Relaxed structures: TiMo2Al2

The outermost plane of Al on both faces of a (100) film of TiMo2Al2 was replaced by Co, Ge or Pt. The film has 15 atoms in its cell. They relaxed, at the in-plane lattice that an earlier step gave it.

A (100) film of TiMo2Al2, about 10 Å thick (on the ordered crystal's own axes), relaxed in PBEsol:
15
Lattice="6.7274 0 0 0 3.3673 0 0 0 22.0493" pbc="T T F"
Al 2.715 0 6.545
Mo 4.838 1.684 6.778
Ti 6.682 0 7.645
Al 4.174 0 8.575
Mo 2.173 1.684 8.71
Mo 5.533 1.684 9.91
Al 0.851 0 10.121
Ti 3.364 0 11.025
Al 5.877 0 11.928
Mo 1.194 1.684 12.139
Mo 4.554 1.684 13.339
Al 2.553 0 13.474
Ti 0.045 0 14.404
Mo 1.889 1.684 15.272
Al 4.013 0 15.504

A (100) film of TiMo2Al2, about 10 Å thick (on the ordered crystal's own axes), with Co for the outermost Al, spin-polarized, relaxed in PBEsol:
15
Lattice="6.7274 0 0 0 3.3673 0 0 0 21.9577" pbc="T T F"
Mo 4.678 1.684 6.743
Co 2.607 0 6.817
Ti 6.685 0 7.502
Al 4.225 0 8.542
Mo 2.25 1.684 8.65
Mo 5.521 1.684 9.904
Al 0.823 0 10.033
Ti 3.364 0 10.979
Al 5.905 0 11.925
Mo 1.207 1.684 12.054
Mo 4.477 1.684 13.308
Al 2.503 0 13.416
Ti 0.043 0 14.456
Co 4.12 0 15.141
Mo 2.049 1.684 15.214

A (100) film of TiMo2Al2, about 10 Å thick (on the ordered crystal's own axes), with Ge for the outermost Al, relaxed in PBEsol:
15
Lattice="6.7274 0 0 0 3.3673 0 0 0 21.9577" pbc="T T F"
Ge 2.537 0 6.639
Mo 4.687 1.684 6.722
Ti 6.672 0 7.542
Al 4.217 0 8.533
Mo 2.281 1.684 8.827
Mo 5.584 1.684 9.831
Al 0.845 0 10.08
Ti 3.364 0 10.979
Al 5.883 0 11.878
Mo 1.143 1.684 12.127
Mo 4.446 1.684 13.13
Al 2.51 0 13.425
Ti 0.055 0 14.416
Mo 2.041 1.684 15.235
Ge 4.19 0 15.318

A (100) film of TiMo2Al2, about 10 Å thick (on the ordered crystal's own axes), with Pt for the outermost Al, relaxed in PBEsol:
15
Lattice="6.7274 0 0 0 3.3673 0 0 0 21.9577" pbc="T T F"
Pt 2.465 0 6.683
Mo 4.718 1.684 6.762
Ti 6.677 0 7.47
Al 4.236 0 8.537
Mo 2.306 1.684 8.766
Mo 5.521 1.684 9.915
Al 0.808 0 10.03
Ti 3.364 0 10.979
Al 5.919 0 11.928
Mo 1.207 1.684 12.042
Mo 4.421 1.684 13.192
Al 2.491 0 13.421
Ti 0.05 0 14.487
Mo 2.009 1.684 15.196
Pt 4.262 0 15.275
